Relaxed structures: W4MoS10

One point defect at a time was put into W4MoS10: Mo-on-S antisite (site 2 of 10); H interstitial. The perfect cell has 30 atoms. Its lattice was held, and the atoms relaxed.

W4MoS10 (Cm), relaxed in rVV10:
{"group": "Cm", "cell": {"a": 12.557, "b": 3.217, "c": 14.409, "beta": 107.02}, "sites": [["Mo", "2a", 0.3006, 0.5, 0.5992], ["S", "2a", 0.0488, 0.5, 0.3503], ["S", "2a", 0.0866, 0.5, 0.9163], ["S", "2a", 0.1486, 0, 0.5497], ["S", "2a", 0.1867, 0, 0.1163], ["S", "2a", 0.2489, 0.5, 0.7501], ["S", "2a", 0.2866, 0.5, 0.3164], ["S", "2a", 0.3488, 0, 0.9504], ["S", "2a", 0.3862, 0, 0.5158], ["S", "2a", 0.4487, 0.5, 0.1503], ["S", "2a", 0.4862, 0.5, 0.7162], ["W", "2a", 0.0011, 0, 0.0001], ["W", "2a", 0.101, 0.5, 0.1999], ["W", "2a", 0.2011, 0, 0.4002], ["W", "2a", 0.4009, 0, 0.7999]]}

A neutral Mo-on-S antisite (site 2 of 10) in W4MoS10 (Cm), 30-atom cell, spin-polarized, relaxed in rVV10:
30
Lattice="-6.2785 1.6084 -0.0486 0 6.4337 0 -1.9537 -1.6084 -13.7933" pbc="T T T"
W -8.131 -0.014 -13.832
W -8.092 3.205 -13.817
S -6.329 0.052 -12.202
S -6.295 3.179 -12.189
Mo -3.718 1.937 -11.9
S -3.216 4.793 -11.763
W -1.585 0.056 -11.07
W -7.742 4.815 -11.111
S -6.037 1.604 -9.475
S -5.988 4.813 -9.415
S -2.891 0.021 -9.022
S -2.862 3.171 -9.048
W -1.181 1.594 -8.27
W -1.19 4.815 -8.289
S -5.644 3.2 -6.7
S -5.655 6.426 -6.716
S -2.492 1.596 -6.217
S -2.499 4.811 -6.234
Mo -0.804 -0.016 -5.516
Mo -0.799 3.206 -5.519
S -5.238 1.584 -3.96
S -5.231 4.814 -3.959
S -2.066 3.2 -3.424
S -2.066 6.414 -3.412
W -6.639 3.202 -2.793
W -6.641 6.412 -2.782
S -4.757 3.182 -1.224
S -4.756 6.431 -1.213
S -1.597 1.606 -0.623
S -1.618 4.789 -0.586

A neutral H interstitial in W4MoS10 (Cm), 30-atom cell, relaxed in rVV10:
31
Lattice="-6.2785 1.6084 -0.0486 0 6.4337 0 -1.9537 -1.6084 -13.7933" pbc="T T T"
W -8.219 6.389 -13.836
S -6.381 -0.049 -12.247
S -6.389 3.168 -12.244
S -3.257 1.558 -11.751
S -3.265 4.775 -11.752
W -7.834 1.555 -11.114
W -7.834 4.778 -11.113
S -6.006 1.557 -9.494
S -6.006 4.773 -9.496
S -2.862 -0.053 -9.003
S -2.863 3.165 -9.002
W -7.444 3.166 -8.353
W -7.443 6.379 -8.354
S -5.615 3.166 -6.748
S -5.614 6.379 -6.749
S -2.475 1.557 -6.255
S -2.474 4.77 -6.255
Mo -7.057 1.554 -5.622
Mo -7.051 4.773 -5.586
S -5.221 1.554 -4.005
S -5.174 4.766 -4.006
S -2.134 3.16 -3.499
S -2.089 6.378 -3.508
W -6.661 3.229 -2.862
W -6.666 6.306 -2.871
H -6.527 1.558 -1.927
S -4.81 3.193 -1.205
S -4.811 6.363 -1.208
S -1.704 1.583 -0.708
S -1.702 4.755 -0.71
W -6.267 4.776 -0.057
